Triclinic Pt4Sn3SiS4 from first principles

Pt4Sn3SiS4 was built from PtSiS (Pca21) by replacing 75% of the Si by Sn in an ordered pattern.

Structure relaxed by r2SCAN in our DFT code. Also run on that structure: the hybrid HSE06 (our DFT code). Relaxed separately: PBEsol (our DFT code).

Computing times, on virtual CPUs of a shared AMD EPYC server
Method | k-points | One run
r2SCAN (our DFT code) | 4×4×4 | 95 s on 1 CPU
PBEsol (our DFT code) | 4×4×4 | 60 s on 1 CPU
LAK (VASP) | 4×4×4 | not given
OFR2 (VASP) | 4×4×4 | not given
HSE06 (our DFT code) | 3×2×3 | 75 s on 1 CPU
One run is the wall time to compute the 12-atom cell from scratch, at fixed geometry with those k-points, plus any analysis of its bands, orbitals and charges, which differs between methods.

Spin-orbit coupling is left out of the properties listed below, though the crystal holds Pt. The formation energy's elemental references include the S8 molecule.

Band gap (eV): r2SCAN gives 0.83, HSE06 gives 1.12, PBEsol gives 0.61
Formation energy (eV/atom): r2SCAN gives −0.686, PBEsol gives −0.662
Volume per atom (Å³): r2SCAN gives 18.77, PBEsol gives 18.32
Bulk modulus (GPa): PBEsol gives 138
Harmonic-mean electron mass (m_e): r2SCAN gives 0.231, PBEsol gives 0.227
Harmonic-mean hole mass (m_e): r2SCAN gives 0.40, PBEsol gives 0.39

In r2SCAN the gap is indirect; the valence edge is mainly S p and Sn p.

At 0 K, r2SCAN finds no imaginary vibration at the zone centre. Its r2SCAN energy of mixing from PtSiS and PtSnS in the Pca21 structure is +31 meV/atom.

The crystal is triclinic (P1). Its primitive cell in extended XYZ format, in Å:
12
Lattice="6.0871 0.0381 -0.0281 0.0385 6.1048 -0.0425 -0.0279 -0.0417 6.0613" pbc="T T T"
Sn 0.696 0.775 2.273
Sn 5.356 5.321 5.296
Sn 2.34 0.786 5.323
Si 3.724 5.246 2.324
S 0.751 3.854 0.668
S 5.362 2.29 3.672
S 2.399 3.904 3.619
S 3.815 2.28 0.688
Pt 6.042 1.643 5.965
Pt 5.976 4.545 2.885
Pt 3.146 1.45 2.924
Pt 3.066 4.551 0.104